In4NPAs2 (I-4)

The starting structure is that of InAs (F-43m), with 1/4 of the As replaced by P and 1/4 of the As replaced by N in one ordered arrangement.

We optimised the atoms and lattice with plane-wave r2SCAN in VASP, keeping the symmetry. We then ran LAK (VASP) on the result. For comparison we relaxed it with PBEsol (Quantum ESPRESSO) and the machine-learned potential MACE-MPA-0+D3(BJ).

Computing times, on virtual CPUs of a shared server
Method | k-points | One run
r2SCAN (VASP) | 6×6×6 | not given
r2SCAN (GPAW) | 6×6×6 | 22 min on 8 CPUs
PBEsol (Quantum ESPRESSO) | 6×6×6 | not given
LAK (VASP) | 6×6×6 | not given
MACE-MPA-0+D3(BJ) | n/a | under 1 s on 1 CPU
One run is the wall time to compute the 8-atom cell from scratch, at fixed geometry with those k-points, plus any analysis of its bands, orbitals and charges, which differs between methods.

The formation energy's elemental references include orthorhombic P.

The crystal is tetragonal (I-4). Its primitive cell in extended XYZ format, in Å:
8
Lattice="-2.8982 2.8982 5.7039 2.8982 -2.8982 5.7039 2.8982 2.8982 -5.7039" pbc="T T T"
N 0 0 5.704
P 0 2.898 2.852
As 0 0 0
As 2.898 0 2.852
In 1.288 -1.227 7.014
In 1.61 4.125 1.31
In 1.672 1.61 -1.31
In 1.227 1.288 4.394

In has 2 As at 2.61 to 2.66, 1 N at 2.21 and 1 P at 2.54 Å.

At 0 K, MACE-MPA-0+D3(BJ) finds no imaginary vibration in a supercell of 64 atoms.

Method | Band gap (eV) | Formation energy (eV/atom) | Volume per atom (Å³) | Bulk modulus (GPa)
r2SCAN | 0.00 | −0.246 | 23.96 | n/a
PBEsol | 0.00 | −0.095 | 23.63 | n/a
MACE-MPA-0+D3(BJ) | n/a | −0.105 | 23.75 | 75
LAK | 0.27 | n/a | n/a | n/a

It has no band gap in r2SCAN.